Crystal record: LiRhS2 (P-3m1)

The starting structure is a calculated one, made by putting other elements into a structure from the Materials Project or the Crystallography Open Database and relaxing it with the learned potential PET-OMat.

We optimised the atoms and lattice with plane-wave r2SCAN in VASP, keeping the symmetry. We then ran the hybrid HSE06 (VASP) on the result.

Computing times, on virtual CPUs of a shared Intel Xeon server
Method | k-points | One run
r2SCAN (VASP) | 10×10×5 | not given
SCAN (GPAW) | 10×10×5 | 78 s on 2 CPUs
HLE17 (VASP) | 10×10×5 | not given
B1WC (VASP) | 5×5×3 | not given
HSE06 (VASP) | 5×5×3 | not given
RPA@r2SCAN (VASP) | n/a | not given
PBEsol+DMFT (w2dynamics) | 16×16×10 | not given
One run is the wall time to compute the 4-atom cell from scratch, at fixed geometry with those k-points, plus any analysis of its bands, orbitals and charges, which differs between methods. The RPA's time for a cell covers about twenty starts of its program, on the primitive cell and several k-meshes, which count as one run. DMFT's k-points and times are for primitive cells, which can have fewer atoms, and one run covers its bands and all the iterations of its loop.

The formation energy's elemental references include the S8 molecule. For the thermal conductivity, force constants were fitted to randomly displaced supercells, with k-meshes of their own, for the phonons' Boltzmann equation with three-phonon, four-phonon and isotope scattering. The crystal is perfect, ordered and at its 0 K volume, and conduction and scattering by electrons are left out. With r2SCAN or PBEsol, half of about 90 measured crystals came within a fifth and nine in ten within a factor of 2, not counting the softest and most anharmonic, for which no value is given. Where no program gave Born charges under r2SCAN, PBEsol's were used, which in eleven tests changed a value by up to 4%. Where vibrations are sensitive to thermal motion, as here, PBEsol has typically come out a sixth too low. A learned potential lacks long-range dipole forces, and is typically 10 to 25% from DFT.

The crystal is trigonal (P-3m1). Its primitive cell in POSCAR format:
LiRhS2
1.0
3.5612 0 0
-1.7806 3.0841 0
0 0 5.6961
Li S Rh
1 2 1
Direct
0 0 0
0.3333 0.6667 0.2852
0.6667 0.3333 0.7148
0 0 0.5

Property | Method and value
Band gap (eV) | r2SCAN gives 1.07, HSE06 gives 1.96
Formation energy (eV/atom) | r2SCAN gives −0.989
Volume per atom (Å³) | r2SCAN gives 15.64
Mean lattice thermal conductivity at 300 K (W/(m K)) | r2SCAN gives 11.1

In r2SCAN the gap is indirect; the valence edge is mainly Rh d and S p; the conduction edge is mainly Rh d. Dynamical mean-field theory (PBEsol+DMFT in w2dynamics; U = 4.5 eV and J = 0.67 eV on Rh d; a static U of 3 eV on S p) describes the paramagnet at 600 K. Such results depend on U and J, and a gap is typically 0.6 eV off. The paramagnet is an insulator, whose states are 42% Rh d just below the gap and 49% just above. It has a gap of about 1.2 eV and no large unscreened d moment.

At 0 K, PBEsol in the program VASP finds no imaginary vibration at the zone centre. The RPA's numerical error is about 5 meV per atom in a crystal with a clear gap and 15 in one without, or at times three times that, so it doesn't resolve smaller differences. In RPA@r2SCAN (VASP), at the r2SCAN geometry, this crystal's formation energy from the elements is −0.996 eV/atom.